Relaxed structures: Ti3Zn3N

In Ti3Zn3N, one N atom in 4 was replaced by C or O. All runs used one cell of 28 atoms, in which the atoms and the lattice relaxed.

C substituting for N in Ti3Zn3N (Fd-3m), 1 in 4, relaxed in PBEsol (VASP):
{"group": "R-3m", "cell": {"a": 8.02, "c": 19.733}, "sites": [["C", "3b", 0, 0, 0.5], ["N", "9e", 0, 0.5, 0], ["Ti", "18h", 0.0898, 0.5449, 0.1016], ["Ti", "18h", 0.0929, 0.5465, 0.3521], ["Zn", "3a", 0, 0, 0], ["Zn", "6c", 0, 0, 0.2092], ["Zn", "9d", 0, 0.5, 0.5], ["Zn", "18h", 0.1076, 0.5538, 0.7632]]}

O substituting for N in Ti3Zn3N (Fd-3m), 1 in 4, relaxed in PBEsol (VASP):
{"group": "R-3m", "cell": {"a": 8.024, "c": 19.612}, "sites": [["N", "9d", 0, 0.5, 0.5], ["O", "3a", 0, 0, 0], ["Ti", "18h", 0.0907, 0.5453, 0.6006], ["Ti", "18h", 0.0929, 0.5464, 0.8517], ["Zn", "3b", 0, 0, 0.5], ["Zn", "6c", 0, 0, 0.2903], ["Zn", "9e", 0, 0.5, 0], ["Zn", "18h", 0.1075, 0.5537, 0.2637]]}
